Relaxed structures: Mo7Ni

In Mo7Ni, one Ni atom in 4 was replaced by Co, Pd or Pt. All runs used one cell of 32 atoms, in which the atoms and the lattice relaxed.

Co substituting for Ni in Mo7Ni (Im-3m), 1 in 4, spin-polarized, relaxed in PBEsol:
{"group": "Fm-3m", "cell": {"a": 12.369}, "sites": [["Co", "4a", 0, 0, 0], ["Mo", "24d", 0, 0.25, 0.25], ["Mo", "24e", 0, 0, 0.251], ["Mo", "32f", 0.1244, 0.1244, 0.1244], ["Mo", "32f", 0.1252, 0.1252, 0.3748], ["Ni", "4b", 0, 0, 0.5], ["Ni", "8c", 0.25, 0.25, 0.25]]}

Co substituting for Ni in Mo7Ni (Im-3m), 1 in 4, spin-polarized, relaxed in r2SCAN (doubtful):
{"group": "Fm-3m", "cell": {"a": 12.454}, "sites": [["Co", "4a", 0, 0, 0], ["Mo", "24d", 0, 0.25, 0.25], ["Mo", "24e", 0, 0, 0.2513], ["Mo", "32f", 0.1247, 0.1247, 0.1247], ["Mo", "32f", 0.1251, 0.1251, 0.3749], ["Ni", "4b", 0, 0, 0.5], ["Ni", "8c", 0.25, 0.25, 0.25]]}

Pd substituting for Ni in Mo7Ni (Im-3m), 1 in 4, relaxed in PBEsol:
{"group": "Fm-3m", "cell": {"a": 12.4}, "sites": [["Mo", "24d", 0, 0.25, 0.25], ["Mo", "24e", 0, 0, 0.249], ["Mo", "32f", 0.1243, 0.1243, 0.3757], ["Mo", "32f", 0.1275, 0.1275, 0.1275], ["Ni", "4b", 0, 0, 0.5], ["Ni", "8c", 0.25, 0.25, 0.25], ["Pd", "4a", 0, 0, 0]]}

Pd substituting for Ni in Mo7Ni (Im-3m), 1 in 4, relaxed in r2SCAN:
{"group": "Fm-3m", "cell": {"a": 12.479}, "sites": [["Mo", "24d", 0, 0.25, 0.25], ["Mo", "24e", 0, 0, 0.2493], ["Mo", "32f", 0.1243, 0.1243, 0.3757], ["Mo", "32f", 0.1275, 0.1275, 0.1275], ["Ni", "4b", 0, 0, 0.5], ["Ni", "8c", 0.25, 0.25, 0.25], ["Pd", "4a", 0, 0, 0]]}

Pt substituting for Ni in Mo7Ni (Im-3m), 1 in 4, relaxed in PBEsol:
{"group": "Fm-3m", "cell": {"a": 12.403}, "sites": [["Mo", "24d", 0, 0.25, 0.25], ["Mo", "24e", 0, 0, 0.2482], ["Mo", "32f", 0.1241, 0.1241, 0.3759], ["Mo", "32f", 0.128, 0.128, 0.128], ["Ni", "4b", 0, 0, 0.5], ["Ni", "8c", 0.25, 0.25, 0.25], ["Pt", "4a", 0, 0, 0]]}

Pt substituting for Ni in Mo7Ni (Im-3m), 1 in 4, relaxed in r2SCAN:
{"group": "Fm-3m", "cell": {"a": 12.482}, "sites": [["Mo", "24d", 0, 0.25, 0.25], ["Mo", "24e", 0, 0, 0.2486], ["Mo", "32f", 0.1242, 0.1242, 0.3758], ["Mo", "32f", 0.1279, 0.1279, 0.1279], ["Ni", "4b", 0, 0, 0.5], ["Ni", "8c", 0.25, 0.25, 0.25], ["Pt", "4a", 0, 0, 0]]}

Pt substituting for Ni in Mo7Ni (Im-3m), 1 in 4, relaxed in HSE06:
{"group": "Fm-3m", "cell": {"a": 12.427}, "sites": [["Mo", "24d", 0, 0.25, 0.25], ["Mo", "24e", 0, 0, 0.2486], ["Mo", "32f", 0.1244, 0.1244, 0.3756], ["Mo", "32f", 0.128, 0.128, 0.128], ["Ni", "4b", 0, 0, 0.5], ["Ni", "8c", 0.25, 0.25, 0.25], ["Pt", "4a", 0, 0, 0]]}
